Relaxed structures: Au5Li4

In Au5Li4, every Au atom was replaced by Cu, Cd or Pt. Each began in the structure of Au5Li4, and the atoms and the lattice relaxed within its symmetry.

Au5Li4 (I4/mmm), relaxed in GAM (VASP):
{"group": "I4/mmm", "cell": {"a": 8.747, "c": 4.295}, "sites": [["Au", "2a", 0, 0, 0], ["Au", "8h", 0.1719, 0.1719, 0.5], ["Li", "8i", 0, 0.3139, 0]]}

Cu5Li4 (I4/mmm), relaxed in PBEsol (VASP):
{"group": "I4/mmm", "cell": {"a": 7.781, "c": 3.637}, "sites": [["Cu", "2a", 0, 0, 0], ["Cu", "8h", 0.1648, 0.1648, 0.5], ["Li", "8i", 0, 0.3169, 0]]}

Cu5Li4 (I4/mmm), relaxed in GAM (VASP):
{"group": "I4/mmm", "cell": {"a": 8.117, "c": 3.798}, "sites": [["Cu", "2a", 0, 0, 0], ["Cu", "8h", 0.1647, 0.1647, 0.5], ["Li", "8i", 0, 0.3258, 0]]}

Cd5Li4 (I4/mmm), relaxed in PBEsol (VASP):
{"group": "I4/mmm", "cell": {"a": 8.726, "c": 4.414}, "sites": [["Cd", "2a", 0, 0, 0], ["Cd", "8h", 0.1703, 0.1703, 0.5], ["Li", "8i", 0, 0.3233, 0]]}

Cd5Li4 (I4/mmm), relaxed in GAM (VASP):
{"group": "I4/mmm", "cell": {"a": 9.038, "c": 4.693}, "sites": [["Cd", "2a", 0, 0, 0], ["Cd", "8h", 0.1713, 0.1713, 0.5], ["Li", "8i", 0, 0.337, 0]]}

Pt5Li4 (I4/mmm), relaxed in PBEsol (VASP):
{"group": "I4/mmm", "cell": {"a": 8.201, "c": 3.788}, "sites": [["Li", "8i", 0, 0.3106, 0], ["Pt", "2a", 0, 0, 0], ["Pt", "8h", 0.1697, 0.1697, 0.5]]}

Pt5Li4 (I4/mmm), relaxed in GAM (VASP):
{"group": "I4/mmm", "cell": {"a": 8.476, "c": 3.886}, "sites": [["Li", "8i", 0, 0.306, 0], ["Pt", "2a", 0, 0, 0], ["Pt", "8h", 0.1694, 0.1694, 0.5]]}

Cd5Li4 (I4/mmm), held on the lattice of Au5Li4, relaxed in r2SCAN (VASP):
{"group": "I4/mmm", "cell": {"a": 8.489, "c": 4.064}, "sites": [["Cd", "2a", 0, 0, 0], ["Cd", "8h", 0.1711, 0.1711, 0.5], ["Li", "8i", 0, 0.329, 0]]}

Cd5Li4 (I4/mmm), held on the lattice of Au5Li4, relaxed in PBEsol (VASP):
{"group": "I4/mmm", "cell": {"a": 8.433, "c": 4.004}, "sites": [["Cd", "2a", 0, 0, 0], ["Cd", "8h", 0.1708, 0.1708, 0.5], ["Li", "8i", 0, 0.3309, 0]]}

Cd5Li4 (I4/mmm), held on the lattice of Au5Li4, relaxed in GAM (VASP):
{"group": "I4/mmm", "cell": {"a": 8.758, "c": 4.287}, "sites": [["Cd", "2a", 0, 0, 0], ["Cd", "8h", 0.1713, 0.1713, 0.5], ["Li", "8i", 0, 0.34, 0]]}
